Tetragonal BAl4As5 from first principles

This crystal was modelled from GaAl4As5 (I-4; itself made from AlAs by substitution) by replacing Ga by B.

We optimised the atoms and lattice with plane-wave r2SCAN in our DFT code, keeping the symmetry. We then ran the hybrid HSE06 (our DFT code) on the result. For comparison we relaxed it with PBEsol (our DFT code).

Computing times, on virtual CPUs of a shared AMD EPYC server
Method | k-points | One run
r2SCAN (our DFT code) | 6×6×6 | 74 s on 1 CPU
PBEsol (our DFT code) | 6×6×6 | 41 s on 1 CPU
revTPSS (VASP) | 6×6×6 | not given
TASK (VASP) | 6×6×6 | not given
DD-RSH-CAM (VASP) | 3×3×3 | not given
HSE06 (our DFT code) | 3×3×3 | 51 s on 1 CPU
One run is the wall time to compute the 10-atom cell from scratch, at fixed geometry with those k-points, plus any analysis of its bands, orbitals and charges, which differs between methods. One run of DD-RSH-CAM (VASP) leaves out the run for its permittivity.

The hardness isn't simulated, but is estimated as 0.151 times the shear modulus, by Teter's empirical rule. In tests on known covalent crystals, that was typically within 20% of the measured hardness, and at times 50% off. It leaves out the hardening of real samples by alloying, dopants and other defects.

The crystal is tetragonal (I-4). Its primitive cell in fractional coordinates:
a, b, c = 6.731, 6.731, 6.731 Å; α, β, γ = 99.67°, 99.67°, 131.6°
Al 0.5407 0.6458 0.6898
Al 0.3542 0.044 0.8949
Al 0.1491 0.4593 0.1051
Al 0.956 0.8509 0.3102
B 0.75 0.25 0.5
As 0.5 0.5 0
As 0.3504 0.9448 0.2311
As 0.0552 0.2863 0.4056
As 0.8807 0.6496 0.5944
As 0.7137 0.1193 0.7689

Al has 4 As at 2.43 to 2.47 Å; B has 4 As at 2.12 Å.

Band gap (eV): r2SCAN gives 1.60, HSE06 gives 1.89, PBEsol gives 1.15
Formation energy (eV/atom): r2SCAN gives −0.450, PBEsol gives −0.290
Volume per atom (Å³): r2SCAN gives 20.80, PBEsol gives 20.69
Mean static permittivity: r2SCAN gives 10.6, PBEsol gives 12.1
Bulk modulus (GPa): PBEsol gives 81
Vickers hardness estimate (GPa): PBEsol gives 7.2

In r2SCAN the gap is indirect; the valence edge is mainly As p; the conduction edge is mainly Al p and As s.

At 0 K, r2SCAN finds no imaginary vibration at the zone centre.